Trigonal Ca2HgZnTe4 from first principles

Ca2HgZnTe4 was modelled from Mg2HgZnS4 (R3m; itself made from ZnS by substitution) by replacing Mg by Ca, then replacing S by Te.

Structure relaxed by r2SCAN in our DFT code. Also run on that structure: G0W0@HSE06 (VASP). Relaxed separately: PBEsol (our DFT code).

Computing times, on virtual CPUs of a shared AMD EPYC server
Method | k-points | One run
r2SCAN (our DFT code) | 6×6×6 | 1.8 min on 1 CPU
PBEsol (our DFT code) | 6×6×6 | 57 s on 1 CPU
r2SCAN+D4 (our DFT code) | 6×6×6 | 77 s on 1 CPU
DD-r2SCANH (our DFT code) | 3×3×3 | 74 s on 2 CPUs
HSE06 (our DFT code) | 4×4×4 | 68 s on 4 CPUs
G0W0@HSE06 (VASP) | 3×3×3 | not given
evGW0@r2SCAN (VASP) | 3×3×3 | not given
One run is the wall time to compute the 8-atom cell from scratch, at fixed geometry with those k-points, plus any analysis of its bands, orbitals and charges, which differs between methods. One run of DD-r2SCANH (our DFT code) leaves out the run for its permittivity. Semilocal runs correct the energies, forces and stresses of HSE06 (our DFT code) for a coarse k-mesh, and a single run's time leaves them out.

A machine-learned potential finds that this structure, once disturbed, distorts and gains at least 67 meV per atom. The G0W0@HSE06 gap is rough, as its basis and k-mesh aren't fully converged. Spin-orbit coupling is left out of the properties listed below, though the crystal holds Hg and Te.

Band gap (eV): r2SCAN gives 0.95, G0W0@HSE06 gives 1.66, PBEsol gives 0.60
Formation energy (eV/atom): r2SCAN gives −0.947, PBEsol gives −0.749
Volume per atom (Å³): r2SCAN gives 37.60, PBEsol gives 36.41
Harmonic-mean electron mass (m_e): r2SCAN gives 0.123, PBEsol gives 0.088

In r2SCAN the gap is direct; the valence edge is mainly Te p. The self-consistent evGW0@r2SCAN in the program VASP gives a band gap of 1.54 eV. VdW-DF2 in the program VASP disagrees on the volume per atom, giving 41.46 Å³.

At 0 K, r2SCAN finds a vibration that is very soft or unstable.

data_Ca2HgZnTe4
_symmetry_space_group_name_H-M 'R3m'
_symmetry_Int_Tables_number 160
_cell_length_a 4.66
_cell_length_b 4.66
_cell_length_c 47.985
_cell_angle_alpha 90
_cell_angle_beta 90
_cell_angle_gamma 120
loop_
_atom_site_label
_atom_site_fract_x
_atom_site_fract_y
_atom_site_fract_z
Ca1 0 0 0.4964
Ca2 0 0 0.2544
Te1 0 0 0.0652
Te2 0 0 0.8023
Te3 0 0 0.56
Te4 0 0 0.3186
Zn1 0 0 0.747
Hg1 0 0 0.0063